Relaxed structures: W2MoS6

In a sheet of W2MoS6, every W atom was replaced by V, Nb or Ta. Each began in the structure of W2MoS6, and the atoms and the in-plane lattice relaxed within its symmetry.

A sheet of V2MoS6, relaxed in PBEsol (Quantum ESPRESSO):
9
Lattice="-1.5632 -8.1169 0 3.1264 0 0 0 0 16.0648" pbc="T T F"
S 0 -3.64 6.529
S 1.563 -0.87 6.474
S 1.563 -6.306 6.593
V 0 -7.289 8.032
V 1.563 -4.469 8.032
Mo 0 -1.782 8.032
S 1.563 -6.306 9.472
S 0 -3.64 9.536
S 1.563 -0.87 9.591

A sheet of Nb2MoS6, relaxed in PBEsol (Quantum ESPRESSO):
9
Lattice="-1.6235 -8.4465 0 3.247 0 0 0 0 16.1519" pbc="T T F"
S 1.623 -6.553 6.546
S 0 -3.696 6.514
S 1.623 -1 6.502
Nb 0 -7.618 8.076
Nb 1.623 -4.628 8.076
Mo 0 -1.858 8.076
S 1.623 -6.553 9.606
S 0 -3.696 9.638
S 1.623 -1 9.65

A sheet of Ta2MoS6, relaxed in PBEsol (Quantum ESPRESSO):
9
Lattice="-1.623 -8.4323 0 3.246 0 0 0 0 16.1519" pbc="T T F"
S 0 -3.696 6.51
S 1.623 -0.992 6.495
S 1.623 -6.541 6.551
Ta 0 -7.619 8.076
Ta 1.623 -4.611 8.076
Mo 0 -1.853 8.076
S 1.623 -6.541 9.601
S 0 -3.696 9.642
S 1.623 -0.992 9.657

A sheet of V2MoS6, held on the lattice of W2MoS6, relaxed in PBEsol (Quantum ESPRESSO):
9
Lattice="-1.5715 -8.1664 0 3.143 0 0 0 0 16.1418" pbc="T T F"
S 1.572 -0.876 6.52
S 1.572 -6.344 6.634
S 0 -3.662 6.573
V 0 -7.33 8.07
V 1.572 -4.497 8.07
Mo 0 -1.796 8.07
S 1.572 -6.344 9.507
S 0 -3.662 9.568
S 1.572 -0.876 9.621
